Relaxed structures: HgZnSeTe

Films of HgZnSeTe with (11-20) faces were cut to different thicknesses. Each has the bulk's composition, and bare surfaces. Indices refer to the conventional cell of the ordered crystal (R3m). The in-plane lattice was held at the bulk's, and all atoms relaxed.

The (11-20) surface of HgZnSeTe (R3m), 4.3 Å film, relaxed in PBEsol:
8
Lattice="7.4381 0 0 -2.5027 7.0415 0 0 0 15.1573" pbc="T T F"
Te 3.783 2.475 6.26
Se -0.963 6.086 6.288
Zn 3.468 0.091 7.232
Hg 6.068 3.671 7.226
Hg 7.32 0.15 7.931
Zn 2.216 3.612 7.926
Se 0.288 2.565 8.869
Te 2.532 5.996 8.897

The (11-20) surface of HgZnSeTe (R3m), 6.5 Å film, relaxed in PBEsol:
12
Lattice="7.4381 0 0 -2.5027 7.0415 0 0 0 17.3146" pbc="T T F"
Te 3.581 2.574 6.34
Se -1.103 6.21 6.325
Hg 5.99 3.709 6.947
Zn 3.476 0.094 7.012
Se 0.225 2.583 8.657
Zn 2.562 3.321 8.657
Te 2.595 5.993 8.657
Hg -2.142 6.937 8.657
Zn 3.476 0.094 10.303
Hg 5.99 3.709 10.368
Te 3.581 2.574 10.974
Se -1.103 6.21 10.99

The (11-20) surface of HgZnSeTe (R3m), 8.6 Å film, relaxed in PBEsol:
16
Lattice="7.4381 0 0 -2.5027 7.0415 0 0 0 19.4719" pbc="T T F"
Te 3.628 2.582 6.298
Se -1.081 6.152 6.26
Zn 3.403 0.136 7.086
Hg 6.001 3.701 7.114
Hg 0.134 0.019 8.339
Zn 2.499 3.393 8.497
Se 0.203 2.624 8.822
Te 2.488 6.038 8.755
Se -1.049 6.145 10.649
Te 3.739 2.518 10.717
Zn 1.248 6.914 10.975
Hg -1.118 3.54 11.133
Hg 7.252 0.181 12.358
Zn 2.152 3.657 12.386
Se 0.17 2.631 13.212
Te 2.376 6.103 13.173
